Relaxed structures: YB

One point defect at a time was put into YB: B vacancy; Y vacancy; H interstitial. The perfect cell has 36 atoms. Its lattice was held, and the atoms relaxed.

A neutral B vacancy in YB (Cmcm), 36-atom cell, relaxed in r2SCAN:
{"group": "Amm2", "cell": {"a": 9.577, "b": 10.701, "c": 12.974}, "sites": [["B", "2a", 0, 0, 0.811], ["B", "4c", 0.163, 0, 0.8544], ["B", "4c", 0.3163, 0, 0.8014], ["B", "4d", 0, 0.1666, 0.3109], ["B", "4e", 0.5, 0.1711, 0.3566], ["B", "8f", 0.167, 0.1666, 0.3569], ["B", "8f", 0.3334, 0.166, 0.3115], ["Y", "2a", 0, 0, 0.4573], ["Y", "2b", 0.5, 0, 0.2107], ["Y", "4c", 0.1666, 0, 0.2082], ["Y", "4c", 0.333, 0, 0.4603], ["Y", "4d", 0, 0.1666, 0.9584], ["Y", "4e", 0.5, 0.1555, 0.7153], ["Y", "8f", 0.1662, 0.1673, 0.7083], ["Y", "8f", 0.3297, 0.1661, 0.9566]]}

A neutral B vacancy in YB (Cmcm), 36-atom cell, relaxed in PBEsol:
{"group": "Amm2", "cell": {"a": 9.516, "b": 10.571, "c": 12.72}, "sites": [["B", "2a", 0, 0, 0.8101], ["B", "4c", 0.1636, 0, 0.8556], ["B", "4c", 0.318, 0, 0.8007], ["B", "4d", 0, 0.1668, 0.3106], ["B", "4e", 0.5, 0.1702, 0.3574], ["B", "8f", 0.1669, 0.1666, 0.3574], ["B", "8f", 0.3335, 0.1662, 0.3111], ["Y", "2a", 0, 0, 0.4585], ["Y", "2b", 0.5, 0, 0.2102], ["Y", "4c", 0.167, 0, 0.2074], ["Y", "4c", 0.3332, 0, 0.4613], ["Y", "4d", 0, 0.1662, 0.9594], ["Y", "4e", 0.5, 0.1573, 0.7132], ["Y", "8f", 0.1662, 0.1675, 0.7073], ["Y", "8f", 0.3298, 0.1658, 0.9575]]}

A neutral Y vacancy in YB (Cmcm), 36-atom cell, relaxed in r2SCAN:
{"group": "Amm2", "cell": {"a": 9.577, "b": 10.701, "c": 12.974}, "sites": [["B", "2a", 0, 0, 0.8115], ["B", "2b", 0.5, 0, 0.8561], ["B", "4c", 0.1673, 0, 0.8569], ["B", "4c", 0.3335, 0, 0.8101], ["B", "4d", 0, 0.1656, 0.3086], ["B", "4e", 0.5, 0.1579, 0.3494], ["B", "8f", 0.1672, 0.1661, 0.3553], ["B", "8f", 0.3326, 0.1732, 0.3142], ["Y", "2a", 0, 0, 0.4572], ["Y", "4c", 0.1879, 0, 0.2089], ["Y", "4c", 0.3346, 0, 0.4599], ["Y", "4d", 0, 0.1675, 0.9578], ["Y", "4e", 0.5, 0.1739, 0.7084], ["Y", "8f", 0.1662, 0.1661, 0.7086], ["Y", "8f", 0.3328, 0.1645, 0.9588]]}

A neutral Y vacancy in YB (Cmcm), 36-atom cell, relaxed in PBEsol:
{"group": "Amm2", "cell": {"a": 9.516, "b": 10.571, "c": 12.72}, "sites": [["B", "2a", 0, 0, 0.8109], ["B", "2b", 0.5, 0, 0.8558], ["B", "4c", 0.1673, 0, 0.8568], ["B", "4c", 0.3335, 0, 0.8092], ["B", "4d", 0, 0.1649, 0.3085], ["B", "4e", 0.5, 0.1581, 0.3499], ["B", "8f", 0.1669, 0.1665, 0.3562], ["B", "8f", 0.3323, 0.1729, 0.3137], ["Y", "2a", 0, 0, 0.4585], ["Y", "4c", 0.1862, 0, 0.2082], ["Y", "4c", 0.3342, 0, 0.4611], ["Y", "4d", 0, 0.1673, 0.9586], ["Y", "4e", 0.5, 0.1733, 0.707], ["Y", "8f", 0.1662, 0.1665, 0.7076], ["Y", "8f", 0.3333, 0.1647, 0.9596]]}

A neutral H interstitial in YB (Cmcm), 36-atom cell, relaxed in r2SCAN:
{"group": "Amm2", "cell": {"a": 9.577, "b": 10.701, "c": 12.974}, "sites": [["B", "2a", 0, 0, 0.1862], ["B", "2b", 0.5, 0, 0.1438], ["B", "4c", 0.1671, 0, 0.1411], ["B", "4c", 0.3333, 0, 0.1891], ["B", "4d", 0, 0.1684, 0.6904], ["B", "4e", 0.5, 0.166, 0.6445], ["B", "8f", 0.1666, 0.1655, 0.6447], ["B", "8f", 0.3329, 0.1666, 0.6907], ["H", "2a", 0, 0, 0.9213], ["Y", "2a", 0, 0, 0.5427], ["Y", "2b", 0.5, 0, 0.7922], ["Y", "4c", 0.1643, 0, 0.7957], ["Y", "4c", 0.3328, 0, 0.5426], ["Y", "4d", 0, 0.1636, 0.0358], ["Y", "4e", 0.5, 0.1666, 0.2921], ["Y", "8f", 0.1661, 0.1649, 0.29], ["Y", "8f", 0.3354, 0.1682, 0.0433]]}

A neutral H interstitial in YB (Cmcm), 36-atom cell, relaxed in PBEsol:
{"group": "Amm2", "cell": {"a": 9.516, "b": 10.571, "c": 12.72}, "sites": [["B", "2a", 0, 0, 0.1875], ["B", "2b", 0.5, 0, 0.1437], ["B", "4c", 0.1671, 0, 0.1421], ["B", "4c", 0.3333, 0, 0.1898], ["B", "4d", 0, 0.1678, 0.6901], ["B", "4e", 0.5, 0.1662, 0.644], ["B", "8f", 0.1666, 0.1662, 0.6438], ["B", "8f", 0.333, 0.1665, 0.6907], ["H", "2a", 0, 0, 0.9222], ["Y", "2a", 0, 0, 0.5406], ["Y", "2b", 0.5, 0, 0.7928], ["Y", "4c", 0.1642, 0, 0.7953], ["Y", "4c", 0.3329, 0, 0.5412], ["Y", "4d", 0, 0.1641, 0.0361], ["Y", "4e", 0.5, 0.1668, 0.293], ["Y", "8f", 0.1661, 0.1654, 0.2918], ["Y", "8f", 0.3349, 0.1677, 0.0421]]}
